Relaxed structures: SiGe

One point defect at a time was put into SiGe: Ge vacancy (site 1 of 8); Si-on-Ge antisite (site 8 of 8); Ge interstitial. The perfect cell has 32 atoms. Its lattice was held, and the atoms relaxed.

A neutral Ge vacancy (site 1 of 8) in SiGe (Pm), 32-atom cell, relaxed in PBE (GPAW):
31
Lattice="-6.8553 3.9625 0 6.8553 3.9625 0 0.0003 3.9625 -12.9946" pbc="T T T"
Ge -0.063 3.962 -11.843
Ge -0.012 7.925 -11.763
Si 3.448 5.932 -11.736
Si -3.407 5.955 -11.736
Si -2.309 7.925 -10.958
Si 4.532 7.925 -10.955
Ge 1.143 5.904 -10.931
Ge 1.143 9.946 -10.931
Ge -2.314 3.962 -8.461
Ge -2.318 7.925 -8.489
Ge 1.044 5.851 -8.394
Ge -5.811 6.036 -8.394
Si -3.496 5.947 -7.696
Si 3.359 5.941 -7.696
Si -0.01 7.925 -7.729
Si -0.136 3.962 -7.31
Si -3.464 5.901 -5.341
Si 3.392 5.987 -5.341
Ge 0.006 7.925 -5.326
Ge -1.13 2.121 -4.628
Ge -1.13 5.804 -4.628
Si 2.29 7.925 -4.473
Si 2.645 3.962 -4.4
Si -1.126 2.018 -2.148
Si -4.554 3.962 -2.07
Si 2.389 3.962 -2.053
Si -1.126 5.907 -2.148
Ge 0.056 3.962 -1.282
Ge -0.016 7.925 -1.349
Ge -3.382 5.916 -1.204
Ge 3.473 5.971 -1.204

A neutral Si-on-Ge antisite (site 8 of 8) in SiGe (Pm), 32-atom cell, relaxed in PBE (GPAW):
32
Lattice="-6.8553 3.9625 0 6.8553 3.9625 0 0.0003 3.9625 -12.9946" pbc="T T T"
Ge -0.027 3.962 -11.79
Si -3.395 5.949 -11.761
Si 3.46 5.938 -11.761
Ge -0.035 7.925 -11.776
Ge 1.175 5.944 -10.965
Si 4.537 7.925 -10.978
Ge 1.175 9.906 -10.965
Si -2.32 7.925 -10.928
Ge -2.298 3.962 -8.507
Ge -5.707 5.945 -8.478
Ge 1.148 5.943 -8.478
Si -2.3 7.925 -8.502
Si -0.004 3.962 -7.707
Si 3.442 5.915 -7.668
Si -3.413 5.973 -7.668
Si -0.037 7.925 -7.722
Ge 0.031 3.962 -5.295
Si -3.455 5.95 -5.291
Si 3.4 5.938 -5.291
Ge 0.023 7.925 -5.306
Si 2.32 3.962 -4.468
Ge -1.176 5.943 -4.467
Ge 5.679 5.944 -4.467
Si 2.32 7.925 -4.495
Si -4.553 3.962 -2.084
Si 2.301 3.962 -2.059
Si -1.15 1.981 -2.041
Si -1.15 5.944 -2.041
Ge 0.001 3.962 -1.262
Ge 0.008 7.925 -1.273
Ge -3.425 5.938 -1.21
Ge 3.43 5.949 -1.21

A neutral Ge interstitial in SiGe (Pm), 32-atom cell, relaxed in PBE (GPAW):
33
Lattice="-6.8553 3.9625 0 6.8553 3.9625 0 0.0003 3.9625 -12.9946" pbc="T T T"
Si 3.539 5.944 -11.894
Ge -0.019 3.934 -11.777
Si -3.403 5.944 -11.753
Ge -0.019 7.953 -11.777
Ge 1.299 5.944 -10.996
Si 4.499 7.89 -10.971
Si -2.356 7.96 -10.971
Ge 1.195 9.906 -10.929
Ge -1.143 5.944 -9.916
Ge -5.707 5.944 -8.463
Ge 4.504 7.854 -8.471
Ge -2.352 7.996 -8.471
Ge 1.2 5.944 -8.45
Si -0.014 3.958 -7.725
Si -0.014 7.929 -7.725
Si -3.436 5.944 -7.65
Si 3.4 5.944 -7.5
Ge 0.025 3.962 -5.307
Si -3.453 5.944 -5.276
Ge 0.025 7.925 -5.307
Si 3.391 5.944 -5.169
Si 2.307 3.95 -4.467
Ge -1.168 5.944 -4.474
Si 2.307 7.938 -4.467
Ge 5.692 5.944 -4.449
Si -4.568 3.961 -2.078
Si 2.287 3.964 -2.078
Si -1.134 5.944 -2.056
Si -1.156 1.981 -2.032
Ge -0.002 3.956 -1.269
Ge -3.421 5.944 -1.307
Ge -0.002 7.931 -1.269
Ge 3.42 5.944 -1.215
